Computed properties of HfPdHg2 (P4/mmm)

HfPdHg2 was modelled from ZrHg (P4/mmm) by replacing 50% of the Zr by Pd in an ordered pattern, then replacing Zr by Hf.

How was it computed?
Structure relaxed by r2SCAN in the program VASP. Also run on that structure: RPA@r2SCAN (VASP). Relaxed separately: PBEsol (VASP).

Computing times, on virtual CPUs of a shared Intel Xeon server
Method | k-points | One run
r2SCAN (VASP) | 9×9×8 | not given
r2SCAN (GPAW) | 9×9×8 | 2.1 min on 6 CPUs
PBEsol (VASP) | 9×9×8 | not given
TPSS (VASP) | 9×9×8 | not given
MS-PBEl (VASP) | 9×9×8 | not given
RPA@r2SCAN (VASP) | n/a | not given
PBEsol+DMFT (w2dynamics) | 12×12×10 | not given
One run is the wall time to compute the 4-atom cell from scratch, at fixed geometry with those k-points, plus any analysis of its bands, orbitals and charges, which differs between methods. The RPA's time for a cell covers about twenty starts of its program, on the primitive cell and several k-meshes, which count as one run. DMFT's k-points and times are for primitive cells, which can have fewer atoms, and one run covers its bands and all the iterations of its loop.

A machine-learned potential finds that this structure, once disturbed, distorts and gains at least 57 meV per atom. The RPA's numerical error is about 5 meV per atom in a crystal with a clear gap and 15 in one without, or at times three times that, so it doesn't resolve smaller differences. The Fermi velocity is from interpolated bands, which at times puts it 10 to 20% too low. The density of states is a broadened average over interpolated bands, and can be 20% or more from the value at the Fermi level itself.

What does the calculation predict?
Formation energy (eV/atom): r2SCAN gives −0.082, PBEsol gives −0.158, RPA@r2SCAN gives −0.103
Volume per atom (Å³): r2SCAN gives 19.44, PBEsol gives 18.96
Density of states at E_F (states/eV per atom): r2SCAN gives 0.77, PBEsol gives 0.82
Mean Fermi velocity (10⁵ m/s): r2SCAN gives 4.8, PBEsol gives 4.4

It has no band gap in r2SCAN, and the states at the Fermi level are mainly Hf d and Pd d. With 12×12×11 k-points in place of 9×9×8, r2SCAN gives a mean Fermi velocity of 5.2 × 10⁵ m/s. Local-orbital AM05 in the program SIESTA disagrees on the formation energy, giving −0.375 eV/atom. Dynamical mean-field theory (PBEsol+DMFT in w2dynamics; U = 5.1 eV and J = 0.7 eV on Pd d) describes the paramagnet at 600 K. Such results depend on U and J. The paramagnet is a Fermi liquid. It has a mass enhancement of 1.0 and no large unscreened d moment.

What is known of its stability?
At 0 K, the machine-learned potential PET-OMat-S finds a vibration that is very soft or unstable.

Where are the atoms?
The crystal is tetragonal (P4/mmm). Its primitive cell in fractional coordinates:
a, b, c = 4.137, 4.137, 4.544 Å; α, β, γ = 90°, 90°, 90°
Pd 0 0 0
Hf 0.5 0.5 0
Hg 0 0.5 0.5
Hg 0.5 0 0.5